Relaxed structures: K2CaHfSe4

In K2CaHfSe4, one Ca atom in 4 was replaced by Cu or Sb. All runs used one cell of 32 atoms, in which the atoms and the lattice relaxed.

K2CaHfSe4 (P2/m), relaxed in r2SCAN (VASP):
{"group": "P2/m", "cell": {"a": 7.21, "b": 4.075, "c": 7.904, "beta": 106.89}, "sites": [["Ca", "1f", 0, 0.5, 0.5], ["Hf", "1g", 0.5, 0, 0.5], ["K", "1a", 0, 0, 0], ["K", "1e", 0.5, 0.5, 0], ["Se", "2m", 0.2616, 0, 0.702], ["Se", "2n", 0.2878, 0.5, 0.3022]]}

K2CaHfSe4 (P2/m), relaxed in PBEsol (Quantum ESPRESSO):
{"group": "P2/m", "cell": {"a": 7.13, "b": 4.03, "c": 7.831, "beta": 106.84}, "sites": [["Ca", "1f", 0, 0.5, 0.5], ["Hf", "1g", 0.5, 0, 0.5], ["K", "1a", 0, 0, 0], ["K", "1e", 0.5, 0.5, 0], ["Se", "2m", 0.2599, 0, 0.7037], ["Se", "2n", 0.2861, 0.5, 0.3005]]}

Sb substituting for Ca in K2CaHfSe4 (P2/m), 1 in 4, relaxed in r2SCAN (VASP):
{"group": "C2/m", "cell": {"a": 14.375, "b": 16.239, "c": 9.012, "beta": 122.83}, "sites": [["Ca", "2d", 0, 0.5, 0.5], ["Ca", "4h", 0, 0.2513, 0.5], ["Hf", "8j", 0.2472, 0.3741, 0.4995], ["K", "2a", 0, 0, 0], ["K", "2b", 0, 0.5, 0], ["K", "4g", 0, 0.2481, 0], ["K", "8j", 0.2486, 0.3748, 0.9983], ["Sb", "2c", 0, 0, 0.5], ["Se", "4i", 0.2374, 0, 0.6948], ["Se", "4i", 0.2425, 0.5, 0.6984], ["Se", "8j", 0.0275, 0.1231, 0.3008], ["Se", "8j", 0.0285, 0.3751, 0.2942], ["Se", "8j", 0.2431, 0.2506, 0.6995]]}

Sb substituting for Ca in K2CaHfSe4 (P2/m), 1 in 4, relaxed in PBEsol (Quantum ESPRESSO):
{"group": "C2/m", "cell": {"a": 14.228, "b": 16.055, "c": 8.929, "beta": 122.82}, "sites": [["Ca", "2d", 0, 0.5, 0.5], ["Ca", "4h", 0, 0.2514, 0.5], ["Hf", "8j", 0.2472, 0.3741, 0.4998], ["K", "2a", 0, 0, 0], ["K", "2b", 0, 0.5, 0], ["K", "4g", 0, 0.2484, 0], ["K", "8j", 0.2488, 0.3748, 0.9984], ["Sb", "2c", 0, 0, 0.5], ["Se", "4i", 0.2377, 0, 0.6962], ["Se", "4i", 0.2424, 0.5, 0.7007], ["Se", "8j", 0.0266, 0.1234, 0.2993], ["Se", "8j", 0.0268, 0.3751, 0.2926], ["Se", "8j", 0.2431, 0.2503, 0.7016]]}
